Trigonal HfVMo2N4 from first principles

This crystal was modelled from ZrVMo2N4 (P3m1; itself made from MoN by substitution) by replacing Zr by Hf.

Method
Structure relaxed by r2SCAN in the program VASP. Also run on that structure: RPA@r2SCAN (VASP). Relaxed separately: PBEsol (Quantum ESPRESSO).

Computing times, on virtual CPUs of a shared Intel Xeon server
Method | k-points | One run
r2SCAN (VASP) | 15×15×3 | not given
r2SCAN (GPAW) | 15×15×3 | 3.8 min on 8 CPUs
PBEsol (Quantum ESPRESSO) | 15×15×3 | not given
rSCAN (VASP) | 15×15×3 | not given
RPA@r2SCAN (VASP) | n/a | not given
PBEsol+DMFT (w2dynamics) | 20×20×4 | not given
One run is the wall time to compute the 8-atom cell from scratch, at fixed geometry with those k-points, plus any analysis of its bands, orbitals and charges, which differs between methods. The RPA's time for a cell covers about twenty starts of its program, on the primitive cell and several k-meshes, which count as one run. DMFT's k-points and times are for primitive cells, which can have fewer atoms, and one run covers its bands and all the iterations of its loop.

A machine-learned potential finds that this structure, once disturbed, distorts and gains at least 8 meV per atom. The RPA's numerical error is about 5 meV per atom in a crystal with a clear gap and 15 in one without, or at times three times that, so it doesn't resolve smaller differences. The density of states is a broadened average over interpolated bands, and can be 20% or more from the value at the Fermi level itself. A review of the runs doubts the density of states, as the average over energy may be far from the value at the Fermi level itself, and can even change the other way.

Structure
The crystal is trigonal, P3m1 (No. 156), with a = 2.885 Å, c = 11.213 Å. Its sites are N 1c (2/3, 1/3, 0.1314), 1b (1/3, 2/3, 0.3846), 1c (2/3, 1/3, 0.6084), 1b (1/3, 2/3, 0.8770); V 1a (0, 0, 0.4956); Hf 1a (0, 0, 0.7439); Mo 1a (0, 0, 0.0036), 1a (0, 0, 0.2555).

Stability
At 0 K, the machine-learned potential PET-MAD-S 1.6 finds it unstable, with imaginary vibration in a supercell of 32 atoms (down to 216i cm⁻¹).

Properties
Formation energy (eV/atom): r2SCAN gives −0.915, PBEsol gives −0.974, RPA@r2SCAN gives −0.775
Volume per atom (Å³): r2SCAN gives 10.11, PBEsol gives 9.89
Density of states at E_F (states/eV per atom): r2SCAN gives 0.44, PBEsol gives 0.44

It has no band gap in r2SCAN, and the states at the Fermi level are mainly V d and Mo d. Dynamical mean-field theory (PBEsol+DMFT in w2dynamics; U = 3.7 eV and J = 0.53 eV on Mo d; U = 5.8 eV and J = 0.64 eV on V d; a static U of 6 eV on N p) describes the paramagnet at 600 K. Such results depend on U and J, and some true Mott insulators stay metals. The paramagnet is a Fermi liquid. It has a mass enhancement of 1.4 and no large unscreened d moment.